Hexagonal CaZrPd6Si4 from first principles

CaZrPd6Si4 was modelled from CaZrRh6Si4 (P6/mmm; itself made from YRu3Si2 by substitution) by replacing Rh by Pd.

How was it computed?
The geometry is from PBE (GPAW, 600 eV cutoff) under symmetry constraints. Values from the machine-learned potential MACE-MPA-0 follow a separate relaxation.

Computing times, on virtual CPUs of a shared server
Method | k-points | One run
PBE (GPAW) | 7×7×4 | 2.7 min on 4 CPUs
MACE-MPA-0 | n/a | under 1 s on 1 CPU
One run is the wall time to compute the 12-atom cell from scratch, at fixed geometry with those k-points, plus any analysis of its bands, orbitals and charges, which differs between methods.

A machine-learned potential finds that this structure, once disturbed, distorts and gains at least 89 meV per atom. The density of states is a broadened average over interpolated bands, and can be 20% or more from the value at the Fermi level itself. In a related crystal, the density of states within 0.4 eV of E_F still moved on a denser k-mesh.

Where are the atoms?
The crystal is hexagonal (P6/mmm). Its primitive cell in fractional coordinates:
a, b, c = 5.525, 5.525, 7.63 Å; α, β, γ = 90°, 90°, 120°
Si 0.6667 0.3333 0
Si 0.3333 0.6667 0
Si 0.6667 0.3333 0.5
Si 0.3333 0.6667 0.5
Ca 0 0 0.5
Zr 0 0 0
Pd 0.5 0.5 0.2482
Pd 0.5 0 0.2482
Pd 0 0.5 0.2482
Pd 0.5 0.5 0.7518
Pd 0.5 0 0.7518
Pd 0 0.5 0.7518

What is known of its stability?
At 0 K, MACE-MPA-0 finds it unstable, with imaginary vibration at the zone centre (down to 74i cm⁻¹).

What does the calculation predict?
Method | Formation energy (eV/atom) | Volume per atom (Å³) | Density of states within 0.4 eV of E_F (states/eV per atom)
PBE | −0.594 | 16.81 | 0.81
MACE-MPA-0 | −0.652 | 16.67 | n/a

It has no band gap in PBE, and the states at the Fermi level are mainly Pd d and Zr d.